Relaxed structures: LaPdCuSn2

Films of LaPdCuSn2 with (010) faces were cut to different thicknesses. Each has the bulk's composition, and bare surfaces. Indices refer to the conventional cell of the ordered crystal (P21/m). The in-plane lattice was held at the bulk's, and all atoms relaxed.

LaPdCuSn2 (P21/m), relaxed in PBEsol:
{"group": "P2_1/m", "cell": {"a": 4.547, "b": 4.455, "c": 10.623, "beta": 91.52}, "sites": [["Cu", "2e", 0.1841, 0.25, 0.001], ["La", "2e", 0.2327, 0.75, 0.2389], ["Pd", "2e", 0.2549, 0.75, 0.6353], ["Sn", "2e", 0.2516, 0.25, 0.4978], ["Sn", "2e", 0.303, 0.75, 0.8815]]}

The (010) surface of LaPdCuSn2 (P21/m), 6.7 Å film, relaxed in r2SCAN:
15
Lattice="10.7872 0.0447 0 -0.1027 4.5481 0 0 0 17.4554" pbc="T T F"
Sn 5.404 1.167 6.28
Sn 1.177 3.187 6.463
Pd 3.883 3.414 6.589
La 8.051 3.544 6.639
Cu 0.075 0.873 6.686
La 2.623 1.013 8.728
Pd 6.759 1.158 8.728
Sn 9.362 1.404 8.728
Sn 5.387 3.402 8.728
Cu 10.645 3.726 8.728
Cu 0.075 0.873 10.769
La 8.051 3.544 10.816
Pd 3.883 3.414 10.867
Sn 1.177 3.187 10.992
Sn 5.404 1.167 11.175

The (010) surface of LaPdCuSn2 (P21/m), 6.7 Å film, relaxed in PBEsol:
15
Lattice="10.623 -0.0008 0 -0.1203 4.5457 0 0 0 17.4554" pbc="T T F"
Sn 5.309 1.153 6.299
Sn 1.139 3.145 6.479
Pd 3.806 3.394 6.591
Cu 0.063 0.831 6.681
La 7.935 3.534 6.675
La 2.573 0.986 8.728
Pd 6.651 1.145 8.728
Sn 9.236 1.404 8.728
Sn 5.286 3.383 8.728
Cu 10.463 3.713 8.728
Cu 0.063 0.831 10.775
La 7.935 3.534 10.781
Pd 3.806 3.394 10.864
Sn 1.139 3.145 10.977
Sn 5.309 1.153 11.156

The (010) surface of LaPdCuSn2 (P21/m), 8.9 Å film, relaxed in r2SCAN:
20
Lattice="10.7872 0.0447 0 -0.1027 4.5481 0 0 0 19.6831" pbc="T T F"
Sn 5.405 1.17 6.234
Sn 1.007 3.293 6.322
Pd 3.748 3.417 6.477
Cu 10.709 1.033 6.74
La 8.083 3.496 6.704
La 2.59 1.068 8.501
Sn 5.268 3.42 8.631
Pd 6.728 1.175 8.7
Cu 10.633 3.691 8.715
Sn 9.342 1.357 8.898
Sn 1.342 3.235 10.785
Cu 0.052 0.902 10.969
Pd 3.957 3.418 10.984
Sn 5.417 1.173 11.052
La 8.094 3.525 11.182
Cu -0.025 3.56 12.943
La 2.602 1.097 12.979
Pd 6.936 1.176 13.206
Sn 9.678 1.3 13.361
Sn 5.279 3.423 13.449

The (010) surface of LaPdCuSn2 (P21/m), 8.9 Å film, relaxed in PBEsol:
20
Lattice="10.623 -0.0008 0 -0.1203 4.5457 0 0 0 19.6831" pbc="T T F"
Sn 5.299 1.13 6.251
Sn 0.972 3.218 6.391
Pd 3.675 3.369 6.504
Cu 10.535 0.912 6.748
La 7.942 3.481 6.749
La 2.554 1.023 8.53
Pd 6.617 1.151 8.686
Sn 5.174 3.389 8.655
Cu 10.429 3.711 8.751
Sn 9.205 1.383 8.914
Sn 1.298 3.162 10.769
Cu 0.074 0.834 10.932
Sn 5.328 1.156 11.028
Pd 3.886 3.394 10.997
La 7.949 3.522 11.154
La 2.561 1.064 12.934
Cu -0.033 3.633 12.935
Pd 6.827 1.176 13.179
Sn 9.531 1.327 13.292
Sn 5.204 3.415 13.432

The (010) surface of LaPdCuSn2 (P21/m), 11.1 Å film, relaxed in r2SCAN:
25
Lattice="10.7872 0.0447 0 -0.1027 4.5481 0 0 0 21.9108" pbc="T T F"
Sn 5.37 1.158 6.191
Sn 1.035 3.26 6.424
Pd 3.764 3.405 6.464
Cu 10.737 0.995 6.652
La 8.168 3.485 6.665
La 2.598 1.061 8.62
Pd 6.801 1.169 8.567
Sn 5.323 3.414 8.579
Sn 9.426 1.35 8.837
Cu -0.069 3.637 8.854
Cu 0.094 0.859 10.955
Sn 5.491 1.166 10.955
Sn 1.403 3.203 10.955
Pd 4.046 3.41 10.955
La 8.039 3.532 10.955
Sn 9.426 1.35 13.074
Cu -0.069 3.637 13.057
La 2.598 1.061 13.29
Pd 6.801 1.169 13.343
Sn 5.323 3.414 13.332
La 8.168 3.485 15.246
Cu 10.737 0.995 15.259
Pd 3.764 3.405 15.446
Sn 1.035 3.26 15.486
Sn 5.37 1.158 15.72

The (010) surface of LaPdCuSn2 (P21/m), 11.1 Å film, relaxed in PBEsol:
25
Lattice="10.623 -0.0008 0 -0.1203 4.5457 0 0 0 21.9108" pbc="T T F"
Sn 5.271 1.135 6.209
Sn 1.008 3.214 6.474
Pd 3.692 3.377 6.493
Cu 10.563 0.904 6.708
La 8.035 3.466 6.724
Pd 6.687 1.148 8.567
Sn 5.231 3.389 8.604
La 2.574 1.031 8.65
Sn 9.284 1.369 8.888
Cu -0.098 3.694 8.865
Cu 0.112 0.806 10.955
Sn 5.408 1.15 10.955
Sn 1.35 3.145 10.955
Pd 3.965 3.388 10.955
La 7.895 3.529 10.955
Sn 9.284 1.369 13.023
Cu -0.098 3.694 13.046
La 2.574 1.031 13.26
Pd 6.687 1.148 13.344
Sn 5.231 3.389 13.307
Cu 10.563 0.904 15.203
La 8.035 3.466 15.186
Sn 1.008 3.214 15.437
Pd 3.692 3.377 15.418
Sn 5.271 1.135 15.702

The (010) surface of LaPdCuSn2 (P21/m), 13.4 Å film, relaxed in r2SCAN:
30
Lattice="10.7872 0.0447 0 -0.1027 4.5481 0 0 0 24.1385" pbc="T T F"
Sn 5.37 1.154 6.155
Sn 1.036 3.263 6.343
Pd 3.754 3.401 6.427
Cu 10.74 1.002 6.715
La 8.165 3.488 6.676
Sn 5.319 3.423 8.528
La 2.58 1.071 8.573
Pd 6.791 1.179 8.558
Cu 10.675 3.68 8.743
Sn 9.404 1.348 8.898
Sn 5.433 1.168 10.899
Sn 1.311 3.234 10.893
Pd 3.963 3.413 10.85
La 8.049 3.525 11.024
Cu 0.015 0.892 11.06
La 2.636 1.068 13.114
Cu 10.67 3.7 13.078
Sn 9.374 1.359 13.246
Sn 5.251 3.425 13.24
Pd 6.722 1.18 13.288
Sn 1.281 3.245 15.241
Cu 0.01 0.913 15.396
Sn 5.366 1.17 15.61
Pd 3.893 3.413 15.58
La 8.105 3.522 15.566
Cu -0.056 3.591 17.423
La 2.52 1.105 17.463
Pd 6.93 1.192 17.711
Sn 9.648 1.329 17.796
Sn 5.315 3.439 17.984

The (010) surface of LaPdCuSn2 (P21/m), 13.4 Å film, relaxed in PBEsol:
30
Lattice="10.623 -0.0008 0 -0.1203 4.5457 0 0 0 24.1385" pbc="T T F"
Sn 5.239 1.13 6.189
Sn 0.985 3.223 6.43
Pd 3.662 3.372 6.48
La 8.029 3.472 6.745
Cu 10.549 0.917 6.757
La 2.532 1.04 8.629
Pd 6.674 1.157 8.552
Sn 5.218 3.395 8.571
Cu 10.477 3.697 8.812
Sn 9.258 1.37 8.945
Sn 5.345 1.15 10.894
Sn 1.262 3.167 10.928
Pd 3.886 3.389 10.877
La 7.891 3.519 11.031
Cu 0.028 0.829 11.052
La 2.612 1.026 13.108
Cu 10.475 3.715 13.086
Sn 9.241 1.378 13.211
Sn 5.158 3.395 13.244
Pd 6.617 1.156 13.262
Sn 1.244 3.175 15.194
Cu 0.026 0.848 15.327
La 7.971 3.505 15.51
Sn 5.285 1.15 15.568
Pd 3.829 3.388 15.586
La 2.474 1.073 17.393
Cu -0.046 3.628 17.382
Pd 6.84 1.173 17.658
Sn 9.517 1.322 17.709
Sn 5.263 3.415 17.95
